Computed properties of C6H12N2S4 (P-1)

C6H12N2S4 was modelled from C6H12N2O4 (P-1) by replacing O by S.

The geometry is from HSE06+D3 (VASP, 520 eV cutoff) under symmetry constraints. Values from r2SCAN+D3(BJ) (VASP) follow a separate relaxation.

Computing times, on virtual CPUs of a shared AMD EPYC server
Method | k-points | One run
HSE06+D3 (VASP) | 3×3×2 | 6.2 min on 6 CPUs
r2SCAN+D3(BJ) (VASP) | 4×4×3 | 5 min on 1 CPU
r2SCAN+rVV10 (VASP) | 4×4×3 | 8.8 min on 1 CPU
rMGGAC (VASP) | 4×4×3 | 10 min on 2 CPUs
MN15 (VASP) | 3×2×2 | 5.1 min on 2 CPUs
One run is the wall time to compute the 24-atom cell from scratch, at fixed geometry with those k-points, plus any analysis of its bands, orbitals and charges, which differs between methods. Semilocal runs correct the energies, forces and stresses of HSE06+D3 (VASP) for a coarse k-mesh, and a single run's time leaves them out.

The cell's proportions changed by 53% as it relaxed. The formation energy's elemental references include diamond-cubic C and the S8 molecule. Optical values are for the mean permittivity over polarisations, from direct transitions, broadened by 0.1 eV or more, and lack excitons, local fields and phonons. They have a k-mesh of their own (6×6×4), which can leave them a few per cent off. For HSE06+D3 they come from its own bands, often on a coarser mesh. The onset of absorption is not the band gap. In tests on known crystals, it was typically 23% too low in PBEsol and 8% too low in r2SCAN, but 9% too high with the hybrid HSE06. HSE06+D3 (VASP): In tests on layered crystals, this functional mostly had a layer's own lattice within 1%, but put the layers 2 to 3% too far apart. The HSE06+D3 k-mesh is coarse, which can put its gap about 0.05 eV off.

data_C6H12N2S4
_symmetry_space_group_name_H-M 'P-1'
_symmetry_Int_Tables_number 2
_cell_length_a 5.693
_cell_length_b 6.728
_cell_length_c 7.563
_cell_angle_alpha 71.17
_cell_angle_beta 72.75
_cell_angle_gamma 84.5
loop_
_atom_site_label
_atom_site_fract_x
_atom_site_fract_y
_atom_site_fract_z
H1 0.1777 0.1802 0.9473
H2 0.0585 0.2759 0.4861
H3 0.2212 0.4117 0.5778
H4 0.3291 0.6766 0.2618
H5 0.4324 0.438 0.2526
H6 0.1892 0.5388 0.1713
C1 0.707 0.0813 0.1686
C2 0.1151 0.0329 0.9471
C3 0.1109 0.4312 0.4774
N1 0.2706 0.5272 0.2793
S1 0.7898 0.3158 0.1705
S2 0.5706 0.0233 0.709

At 0 K, rVV10 in the program VASP finds no imaginary vibration at the zone centre.

Property | Method and value
Band gap (eV) | HSE06+D3 gives 1.45, r2SCAN+D3(BJ) gives 0.61
Formation energy (eV/atom) | r2SCAN+D3(BJ) gives −0.130
Volume per atom (Å³) | HSE06+D3 gives 10.91, r2SCAN+D3(BJ) gives 10.33
Onset of strong absorption (10 per μm), in eV | HSE06+D3 gives 2.08, r2SCAN+D3(BJ) gives 1.37

In HSE06+D3 the gap is indirect; the valence edge is mainly S p. MN15 typically makes a semiconductor's gap 1.1 eV too wide. The hybrid MN15 in the program VASP disagrees on the band gap, giving 3.12 eV. The machine-learned potential MACE-MPA-0+D3(BJ) has no result, as it relaxes the crystal to another structure.